Relaxed structures: Zr3PtPd2Al3

Films of Zr3PtPd2Al3 with (10-10) faces were cut to different thicknesses. Each has the bulk's composition, and bare surfaces. Indices refer to the conventional cell of the ordered crystal (P-62m). The in-plane lattice was held at the bulk's, and all atoms relaxed.

Zr3PtPd2Al3 (P-62m), relaxed in r2SCAN:
{"group": "P-62m", "cell": {"a": 6.865, "c": 3.912}, "sites": [["Al", "3g", 0, 0.7527, 0.5], ["Pd", "2d", "1/3", "2/3", 0.5], ["Pt", "1a", 0, 0, 0], ["Zr", "3f", 0, 0.4119, 0]]}

Zr3PtPd2Al3 (P-62m), relaxed in PBEsol:
{"group": "P-62m", "cell": {"a": 6.849, "c": 3.859}, "sites": [["Al", "3g", 0, 0.7503, 0.5], ["Pd", "2d", "1/3", "2/3", 0.5], ["Pt", "1a", 0, 0, 0], ["Zr", "3f", 0, 0.4108, 0]]}

Zr3PtPd2Al3 (P-62m), relaxed in r2SCAN+SOC:
{"group": "P-62m", "cell": {"a": 6.86, "c": 3.913}, "sites": [["Al", "3g", 0, 0.753, 0.5], ["Pd", "2d", "1/3", "2/3", 0.5], ["Pt", "1a", 0, 0, 0], ["Zr", "3f", 0, 0.4116, 0]]}

The (10-10) surface of Zr3PtPd2Al3 (P-62m), 6.0 Å film, relaxed in r2SCAN:
9
Lattice="6.8749 0 0 0 3.9011 0 0 0 17.8773" pbc="T T F"
Zr 4.849 0 6.68
Pd 6.845 1.951 7.091
Al 2.585 1.951 7.393
Zr 0.687 0 8.939
Pt 3.455 0 8.939
Al 5.112 1.951 8.939
Al 2.585 1.951 10.484
Pd 6.845 1.951 10.787
Zr 4.849 0 11.197

The (10-10) surface of Zr3PtPd2Al3 (P-62m), 6.0 Å film, relaxed in PBEsol:
9
Lattice="6.8532 0 0 0 3.8544 0 0 0 17.8773" pbc="T T F"
Zr 4.85 0 6.691
Pd 6.828 1.927 7.087
Al 2.569 1.927 7.376
Zr 0.665 0 8.939
Pt 3.428 0 8.939
Al 5.104 1.927 8.939
Al 2.569 1.927 10.502
Pd 6.828 1.927 10.791
Zr 4.85 0 11.186

The (10-10) surface of Zr3PtPd2Al3 (P-62m), 6.0 Å film, relaxed in r2SCAN+SOC:
9
Lattice="6.8674 0 0 0 3.9062 0 0 0 17.8773" pbc="T T F"
Zr 4.842 0 6.681
Pd 6.835 1.953 7.093
Al 2.582 1.953 7.396
Zr 0.689 0 8.939
Pt 3.457 0 8.939
Al 5.106 1.953 8.939
Al 2.582 1.953 10.482
Pd 6.835 1.953 10.785
Zr 4.842 0 11.197

The (10-10) surface of Zr3PtPd2Al3 (P-62m), 11.9 Å film, relaxed in r2SCAN:
18
Lattice="6.8749 0 0 0 3.9011 0 0 0 23.83" pbc="T T F"
Zr 4.784 0 6.72
Pd 6.804 1.951 7.063
Al 2.566 1.951 7.383
Zr 0.663 0 8.89
Pt 3.451 0 8.988
Al 5.14 1.951 9.007
Al 2.611 1.951 10.424
Pd 0.028 1.951 10.895
Zr 4.891 0 11.43
Zr 1.453 0 12.4
Pd 3.466 1.951 12.935
Al 6.048 1.951 13.406
Pt 0.014 0 14.842
Al 1.702 1.951 14.823
Zr 4.1 0 14.94
Al 6.004 1.951 16.447
Pd 3.366 1.951 16.767
Zr 1.347 0 17.11

The (10-10) surface of Zr3PtPd2Al3 (P-62m), 11.9 Å film, relaxed in PBEsol:
18
Lattice="6.8532 0 0 0 3.8544 0 0 0 23.83" pbc="T T F"
Zr 4.796 0 6.734
Pd 6.79 1.927 7.067
Al 2.552 1.927 7.371
Zr 0.655 0 8.894
Pt 3.433 0 8.991
Al 5.137 1.927 9.014
Al 2.589 1.927 10.44
Pd 0.023 1.927 10.902
Zr 4.865 0 11.423
Zr 1.438 0 12.407
Pd 3.45 1.927 12.928
Al 6.015 1.927 13.39
Pt 0.007 0 14.839
Al 1.71 1.927 14.816
Zr 4.081 0 14.936
Al 5.978 1.927 16.46
Pd 3.364 1.927 16.763
Zr 1.369 0 17.096

The (10-10) surface of Zr3PtPd2Al3 (P-62m), 11.9 Å film, relaxed in r2SCAN+SOC:
18
Lattice="6.8674 0 0 0 3.9062 0 0 0 23.83" pbc="T T F"
Zr 4.777 0 6.725
Pd 6.795 1.953 7.069
Al 2.564 1.953 7.392
Zr 0.664 0 8.894
Pt 3.449 0 8.991
Al 5.132 1.953 9.01
Al 2.609 1.953 10.423
Pd 0.028 1.953 10.896
Zr 4.885 0 11.429
Zr 1.451 0 12.401
Pd 3.462 1.953 12.934
Al 6.042 1.953 13.407
Pt 0.015 0 14.839
Al 1.698 1.953 14.82
Zr 4.098 0 14.936
Al 5.998 1.953 16.438
Pd 3.361 1.953 16.761
Zr 1.343 0 17.105

The (10-10) surface of Zr3PtPd2Al3 (P-62m), 17.9 Å film, relaxed in r2SCAN:
27
Lattice="6.8749 0 0 0 3.9011 0 0 0 29.7827" pbc="T T F"
Zr 4.768 0 6.727
Pd 6.791 1.951 7.069
Al 2.55 1.951 7.395
Zr 0.642 0 8.902
Pt 3.435 0 8.996
Al 5.126 1.951 9.009
Al 2.585 1.951 10.431
Pd 0.008 1.951 10.914
Zr 4.881 0 11.423
Zr 1.447 0 12.431
Pd 3.474 1.951 12.933
Al 6.067 1.951 13.419
Pt 0.028 0 14.891
Zr 4.076 0 14.891
Al 1.722 1.951 14.891
Al 6.067 1.951 16.364
Pd 3.474 1.951 16.85
Zr 1.447 0 17.352
Zr 4.881 0 18.359
Pd 0.008 1.951 18.869
Al 2.585 1.951 19.351
Pt 3.435 0 20.786
Al 5.126 1.951 20.773
Zr 0.642 0 20.881
Al 2.55 1.951 22.388
Pd 6.791 1.951 22.714
Zr 4.768 0 23.056

The (10-10) surface of Zr3PtPd2Al3 (P-62m), 17.9 Å film, relaxed in PBEsol:
27
Lattice="6.8532 0 0 0 3.8544 0 0 0 29.7827" pbc="T T F"
Zr 4.784 0 6.747
Pd 6.781 1.927 7.08
Al 2.54 1.927 7.389
Zr 0.64 0 8.911
Pt 3.42 0 9.004
Al 5.126 1.927 9.022
Al 2.565 1.927 10.453
Pd 0.006 1.927 10.928
Zr 4.855 0 11.42
Zr 1.434 0 12.443
Pd 3.456 1.927 12.935
Al 6.033 1.927 13.408
Pt 0.023 0 14.891
Zr 4.063 0 14.891
Al 1.729 1.927 14.891
Al 6.033 1.927 16.375
Pd 3.456 1.927 16.847
Zr 1.434 0 17.34
Zr 4.855 0 18.362
Pd 0.006 1.927 18.855
Al 2.565 1.927 19.329
Pt 3.42 0 20.778
Al 5.126 1.927 20.76
Zr 0.64 0 20.872
Al 2.54 1.927 22.394
Pd 6.781 1.927 22.703
Zr 4.784 0 23.036

The (10-10) surface of Zr3PtPd2Al3 (P-62m), 17.9 Å film, relaxed in r2SCAN+SOC:
27
Lattice="6.8674 0 0 0 3.9062 0 0 0 29.7827" pbc="T T F"
Zr 4.76 0 6.735
Pd 6.781 1.953 7.077
Al 2.547 1.953 7.406
Zr 0.643 0 8.909
Pt 3.432 0 9.002
Al 5.118 1.953 9.016
Al 2.583 1.953 10.435
Pd 0.008 1.953 10.918
Zr 4.876 0 11.426
Zr 1.445 0 12.436
Pd 3.471 1.953 12.934
Al 6.062 1.953 13.423
Pt 0.03 0 14.891
Zr 4.075 0 14.891
Al 1.719 1.953 14.891
Al 6.062 1.953 16.36
Pd 3.471 1.953 16.848
Zr 1.445 0 17.347
Zr 4.876 0 18.357
Pd 0.008 1.953 18.865
Al 2.583 1.953 19.348
Pt 3.432 0 20.78
Al 5.118 1.953 20.767
Zr 0.643 0 20.874
Al 2.547 1.953 22.377
Pd 6.781 1.953 22.705
Zr 4.76 0 23.048
